Computed properties of ZrVTa2Ti2C6 (P3m1)

This crystal was built from VTaNbC3 (P3m1; itself made from TaC by substitution) by replacing Nb by Ti, then replacing 50% of the V by Zr in an ordered pattern. Its cell repeats the parent's along one axis only, so it is a superlattice, whose gap and energy can be far from those of a well-mixed alloy.

The geometry is from PBEsol (ABINIT, 19 Ha cutoff) under symmetry constraints. Values from the machine-learned potential SevenNet-0 follow a separate relaxation.

Computing times, on virtual CPUs of a shared server
Method | k-points | One run
PBEsol (ABINIT) | 12×12×2 | 2.8 min on 12 CPUs
SevenNet-0 | n/a | under 1 s on 1 CPU
One run is the wall time to compute the 12-atom cell from scratch, at fixed geometry with those k-points, plus any analysis of its bands, orbitals and charges, which differs between methods.

The density of states is a broadened average over interpolated bands, and can be 20% or more from the value at the Fermi level itself. The formation energy's elemental references include diamond-cubic C.

data_ZrVTa2Ti2C6
_symmetry_space_group_name_H-M 'P3m1'
_symmetry_Int_Tables_number 156
_cell_length_a 3.107
_cell_length_b 3.107
_cell_length_c 15.132
_cell_angle_alpha 90
_cell_angle_beta 90
_cell_angle_gamma 120
loop_
_atom_site_label
_atom_site_fract_x
_atom_site_fract_y
_atom_site_fract_z
C1 0.3333 0.6667 0.4259
C2 0.3333 0.6667 0.9079
C3 0 0 0.2388
C4 0 0 0.7563
C5 0.6667 0.3333 0.0761
C6 0.6667 0.3333 0.5939
Zr1 0.6667 0.3333 0.3311
V1 0.6667 0.3333 0.8317
Ti1 0.3333 0.6667 0.1598
Ti2 0.3333 0.6667 0.6772
Ta1 0 0 0.9919
Ta2 0 0 0.5096

Formation energy (eV/atom): PBEsol gives −0.765, SevenNet-0 gives −0.749
Volume per atom (Å³): PBEsol gives 10.54, SevenNet-0 gives 10.84
Bulk modulus (GPa): SevenNet-0 gives 263
Density of states within 0.4 eV of E_F (states/eV per atom): PBEsol gives 0.31

It has no band gap in PBEsol, and the states at the Fermi level are mainly V d, Ti d and Ta d.

At 0 K, SevenNet-0 finds no imaginary vibration in a supercell of 48 atoms.